Relaxed structures: V3Al

In V3Al, the spins of the V atoms were started parallel, alternating in sign from one plane of V to the next, or absent. The atoms, the lattice and the sizes of the moments relaxed in each state.

V3Al (Pm-3n), spins ferromagnetic, relaxed in PBE (Quantum ESPRESSO):
{"group": "Pm-3n", "cell": {"a": 4.805}, "sites": [["Al", "2a", 0, 0, 0], ["V", "6c", 0, 0.5, 0.25]]}

V3Al (started in Pm-3n), spins alternating (111) planes, relaxed in PBE (Quantum ESPRESSO):
{"group": "R-3c", "cell": {"a": 6.946, "c": 7.967}, "sites": [["Al", "6b", 0, 0, 0], ["V", "18e", 0, 0.2627, 0.75]]}

V3Al (Pm-3n), no spin, relaxed in PBE (Quantum ESPRESSO):
{"group": "Pm-3n", "cell": {"a": 4.804}, "sites": [["Al", "2a", 0, 0, 0], ["V", "6c", 0, 0.5, 0.25]]}
